Hexagonal Ti6Ge2Pt from first principles

Ti6Ge2Pt was built from Ti6Ge2Si (P-62m) by replacing Si by Pt.

How was it computed?
Our DFT code relaxed the cell in r2SCAN, with our DFT code's soft PAW datasets, plane waves to 500 eV, Gaussian smearing of 0.1 eV. A copy was also relaxed with the hybrid HSE06 (our DFT code) and PBEsol (our DFT code).

Computing times, on virtual CPUs of a shared AMD EPYC server
Method | k-points | One run
r2SCAN (our DFT code) | 5×5×9 | 85 s on 1 CPU
PBEsol (our DFT code) | 5×5×9 | 34 s on 1 CPU
SCAN (VASP) | 5×5×9 | not given
r2SCAN-L (VASP) | 5×5×9 | not given
HSE06 (our DFT code) | 5×5×9 | 3.2 min on 8 CPUs
HISS+SOC (our DFT code) | 5×5×9 | 8.6 min on 16 CPUs
One run is the wall time to compute the 9-atom cell from scratch, at fixed geometry with those k-points, plus any analysis of its bands, orbitals and charges, which differs between methods.

HSE06 tends to make a metal's bands too wide and its moments too large, so a GGA is often nearer to measurement. The density of states is a broadened average over interpolated bands, and can be 20% or more from the value at the Fermi level itself.

Where are the atoms?
The crystal is hexagonal (P-62m). Its primitive cell in JSON:
{"lattice_angstrom": [[7.1903, 0.0, 0.0], [-3.5952, 6.227, 0.0], [0.0, 0.0, 3.3007]], "species": ["Pt", "Ti", "Ti", "Ti", "Ti", "Ti", "Ti", "Ge", "Ge"], "fractional": [[0.0, 0.0, 0.5], [0.0, 0.7323, 0.0], [0.7323, 0.0, 0.0], [0.2677, 0.2677, 0.0], [0.0, 0.4069, 0.5], [0.4069, 0.0, 0.5], [0.5931, 0.5931, 0.5], [0.6667, 0.3333, 0.0], [0.3333, 0.6667, 0.0]]}

What does the calculation predict?
Method | Formation energy (eV/atom) | Volume per atom (Å³) | Bulk modulus (GPa) | Density of states at E_F (states/eV per atom)
r2SCAN | −0.668 | 16.42 | 145 | 0.89
HSE06 | −0.667 | 16.24 | 152 | 0.62
PBEsol | −0.657 | 16.03 | 148 | 0.94

It has no band gap in r2SCAN, and the states at the Fermi level are mainly Ti d. It has none in HSE06 or HISS+SOC either.

What is known of its stability?
At 0 K, PBEsol finds no imaginary vibration at the zone centre.